Relaxed structures: Sn3TeSeS4

In a sheet of Sn3TeSeS4, every Sn atom was replaced by Ge, Zr, Hf or Ta. Each began in the structure of Sn3TeSeS4, and the atoms and the in-plane lattice relaxed within its symmetry.

A sheet of Sn3TeSeS4, relaxed in LDA (VASP):
9
Lattice="6.4329 -0.0005 0 -3.216 5.5744 0 0 0 16.3162" pbc="T T F"
Se 4.264 0 6.531
S 1.082 1.84 6.685
S -2.135 3.734 6.685
Sn 6.406 -0.001 8.13
Sn 3.23 1.917 8.132
Sn 0.014 3.657 8.132
S 5.358 1.849 9.574
S 2.142 3.724 9.574
Te 2.155 0 9.98

A sheet of Ge3TeSeS4, relaxed in r2SCAN (VASP):
9
Lattice="6.11 -0.0005 0 -3.0546 5.2914 0 0 0 16.2511" pbc="T T F"
Se 4.055 0 6.503
S 1.023 1.753 6.652
S -2.032 3.538 6.652
Ge 6.071 0 8.008
Ge 3.076 1.851 8.01
Ge 0.021 3.44 8.01
S 5.091 1.758 9.363
S 2.036 3.532 9.363
Te 2.047 0 9.75

A sheet of Ge3TeSeS4, relaxed in PBEsol (GPAW):
9
Lattice="6.0556 -0.0005 0 -3.0274 5.2453 0 0 0 16.2511" pbc="T T F"
Se 4.013 0 6.492
S 1.016 1.732 6.639
S -2.011 3.513 6.639
Ge 6.019 0 8.008
Ge 3.047 1.831 8.009
Ge 0.02 3.414 8.009
S 5.045 1.741 9.38
S 2.017 3.503 9.38
Te 2.03 0 9.756

A sheet of Ge3TeSeS4, relaxed in LDA (VASP):
9
Lattice="6.0306 -0.0005 0 -3.0149 5.2249 0 0 0 16.2511" pbc="T T F"
Se 3.995 0 6.494
S 1.013 1.724 6.641
S -2.002 3.501 6.641
Ge 5.994 0 8.007
Ge 3.035 1.824 8.009
Ge 0.02 3.4 8.009
S 5.024 1.734 9.376
S 2.008 3.49 9.376
Te 2.022 0 9.758

A sheet of Zr3TeSeS4, relaxed in r2SCAN (VASP):
9
Lattice="6.5237 -0.0005 0 -3.2614 5.6425 0 0 0 16.4987" pbc="T T F"
Se 4.302 0 6.537
S 1.112 1.839 6.729
S -2.15 3.803 6.729
Zr 6.495 -0.001 8.11
Zr 3.277 1.943 8.108
Zr 0.015 3.698 8.108
S 5.427 1.865 9.514
S 2.165 3.777 9.514
Te 2.192 0 10.015

A sheet of Zr3TeSeS4, relaxed in PBEsol (GPAW):
9
Lattice="6.3964 -0.0005 0 -3.1977 5.5317 0 0 0 16.4987" pbc="T T F"
Se 4.221 0 6.52
S 1.089 1.805 6.712
S -2.109 3.726 6.712
Zr 6.369 -0.001 8.11
Zr 3.212 1.903 8.108
Zr 0.014 3.628 8.108
S 5.321 1.828 9.537
S 2.123 3.702 9.537
Te 2.149 0 10.02

A sheet of Zr3TeSeS4, relaxed in LDA (VASP):
9
Lattice="6.3605 -0.0005 0 -3.1798 5.5016 0 0 0 16.4987" pbc="T T F"
Se 4.198 0 6.527
S 1.084 1.794 6.717
S -2.096 3.707 6.717
Zr 6.331 -0.001 8.108
Zr 3.192 1.893 8.108
Zr 0.012 3.608 8.108
S 5.292 1.818 9.532
S 2.112 3.682 9.532
Te 2.139 0 10.014

A sheet of Hf3TeSeS4, relaxed in r2SCAN (VASP):
9
Lattice="6.4396 -0.0005 0 -3.2193 5.5703 0 0 0 16.4856" pbc="T T F"
Se 4.251 0 6.539
S 1.096 1.82 6.731
S -2.124 3.75 6.731
Hf 6.412 -0.001 8.105
Hf 3.234 1.918 8.105
Hf 0.014 3.651 8.105
S 5.358 1.842 9.497
S 2.138 3.728 9.497
Te 2.162 0 9.998

A sheet of Hf3TeSeS4, relaxed in PBEsol (GPAW):
9
Lattice="6.3531 -0.0005 0 -3.1761 5.4953 0 0 0 16.4856" pbc="T T F"
Se 4.197 0 6.518
S 1.08 1.797 6.707
S -2.097 3.698 6.707
Hf 6.327 -0.001 8.106
Hf 3.19 1.888 8.106
Hf 0.013 3.607 8.106
S 5.286 1.817 9.526
S 2.11 3.677 9.526
Te 2.133 0 10.006

A sheet of Hf3TeSeS4, relaxed in LDA (VASP):
9
Lattice="6.2919 -0.0005 0 -3.1455 5.4435 0 0 0 16.4856" pbc="T T F"
Se 4.155 0 6.53
S 1.07 1.779 6.719
S -2.076 3.664 6.719
Hf 6.265 -0.001 8.104
Hf 3.159 1.872 8.104
Hf 0.013 3.571 8.104
S 5.235 1.8 9.515
S 2.089 3.643 9.515
Te 2.113 0 9.998

A sheet of Ta3TeSeS4, relaxed in r2SCAN (VASP):
9
Lattice="5.9829 -0.0005 0 -2.991 5.1768 0 0 0 16.4466" pbc="T T F"
Se 3.979 0 6.441
S 1.003 1.716 6.621
S -1.988 3.46 6.621
Ta 0.003 0 8.094
Ta 2.989 1.763 8.094
Ta -0.002 3.413 8.094
S 4.981 1.716 9.566
S 1.989 3.46 9.566
Te 2.005 0 10.044

A sheet of Ta3TeSeS4, relaxed in PBEsol (GPAW):
9
Lattice="5.8709 -0.0005 0 -2.935 5.0822 0 0 0 16.4466" pbc="T T F"
Se 3.905 0 6.414
S 0.984 1.685 6.597
S -1.951 3.397 6.597
Ta 5.866 0 8.094
Ta 2.937 1.726 8.095
Ta 0.001 3.356 8.095
S 4.889 1.686 9.597
S 1.954 3.396 9.597
Te 1.965 0 10.056

A sheet of Ta3TeSeS4, relaxed in LDA (VASP):
9
Lattice="5.8329 -0.0005 0 -2.916 5.0501 0 0 0 16.4466" pbc="T T F"
Se 3.879 0 6.418
S 0.978 1.674 6.604
S -1.938 3.376 6.604
Ta 5.825 0 8.093
Ta 2.918 1.716 8.094
Ta 0.002 3.334 8.094
S 4.858 1.675 9.591
S 1.941 3.374 9.591
Te 1.952 0 10.053

A sheet of Ge3TeSeS4, held on the lattice of Sn3TeSeS4, relaxed in r2SCAN (VASP):
9
Lattice="6.531 -0.0005 0 -3.265 5.6545 0 0 0 16.3162" pbc="T T F"
Se 4.37 0 6.69
S 1.077 1.905 6.832
S 4.343 3.749 6.832
Ge 6.457 -0.001 8.139
Ge 3.304 2.025 8.138
Ge 0.039 3.629 8.138
S -1.087 1.888 9.443
S 2.179 3.766 9.443
Te 2.178 0 9.769

A sheet of Ge3TeSeS4, held on the lattice of Sn3TeSeS4, relaxed in PBEsol (GPAW):
9
Lattice="6.4674 -0.0005 0 -3.2332 5.6005 0 0 0 16.3162" pbc="T T F"
Se 4.313 0 6.684
S 1.074 1.873 6.826
S 4.308 3.726 6.826
Ge 6.404 -0.001 8.137
Ge 3.267 1.991 8.137
Ge 0.033 3.609 8.137
S -1.078 1.867 9.449
S 2.156 3.733 9.449
Te 2.161 0 9.778

A sheet of Ge3TeSeS4, held on the lattice of Sn3TeSeS4, relaxed in LDA (VASP):
9
Lattice="6.4333 -0.0005 0 -3.2162 5.5761 0 0 0 16.3162" pbc="T T F"
Se 4.282 0 6.686
S 1.068 1.864 6.826
S 4.285 3.712 6.826
Ge 6.373 -0.001 8.136
Ge 3.247 1.981 8.136
Ge 0.031 3.595 8.136
S -1.07 1.856 9.447
S 2.147 3.72 9.447
Te 2.155 0 9.783
